Relaxed structures: Hf3Zr2N5

Biaxial strain was applied to Hf3Zr2N5 in the (0001) plane. Positive strain is tensile. Indices refer to the conventional cell of the ordered crystal (R-3m). On the cubic axes of the simpler crystal in which Zr and Hf aren't told apart, (0001) is of the type {111}. The atoms and the rest of the lattice relaxed, so that the only stress is the imposed one.

Hf3Zr2N5 (R-3m), -0.75% biaxial strain in the (0001) plane, relaxed in PBEsol (VASP):
{"group": "R-3m", "cell": {"a": 3.168, "c": 39.437}, "sites": [["Hf", "3a", 0, 0, 0], ["Hf", "6c", 0, 0, 0.2001], ["N", "3b", 0, 0, 0.5], ["N", "6c", 0, 0, 0.1017], ["N", "6c", 0, 0, 0.3013], ["Zr", "6c", 0, 0, 0.4003]]}

Hf3Zr2N5 (R-3m), -1.5% biaxial strain in the (0001) plane, relaxed in PBEsol (VASP):
{"group": "R-3m", "cell": {"a": 3.144, "c": 39.699}, "sites": [["Hf", "3a", 0, 0, 0], ["Hf", "6c", 0, 0, 0.2], ["N", "3b", 0, 0, 0.5], ["N", "6c", 0, 0, 0.1017], ["N", "6c", 0, 0, 0.3013], ["Zr", "6c", 0, 0, 0.4003]]}

Hf3Zr2N5 (R-3m), -2.25% biaxial strain in the (0001) plane, relaxed in PBEsol (VASP):
{"group": "R-3m", "cell": {"a": 3.12, "c": 39.967}, "sites": [["Hf", "3a", 0, 0, 0], ["Hf", "6c", 0, 0, 0.2], ["N", "3b", 0, 0, 0.5], ["N", "6c", 0, 0, 0.1017], ["N", "6c", 0, 0, 0.3013], ["Zr", "6c", 0, 0, 0.4003]]}

Hf3Zr2N5 (R-3m), -2.25% biaxial strain in the (0001) plane, other dimensions held, relaxed in PBEsol (VASP):
{"group": "R-3m", "cell": {"a": 3.12, "c": 39.182}, "sites": [["Hf", "3a", 0, 0, 0], ["Hf", "6c", 0, 0, 0.2], ["N", "3b", 0, 0, 0.5], ["N", "6c", 0, 0, 0.1016], ["N", "6c", 0, 0, 0.3012], ["Zr", "6c", 0, 0, 0.4003]]}
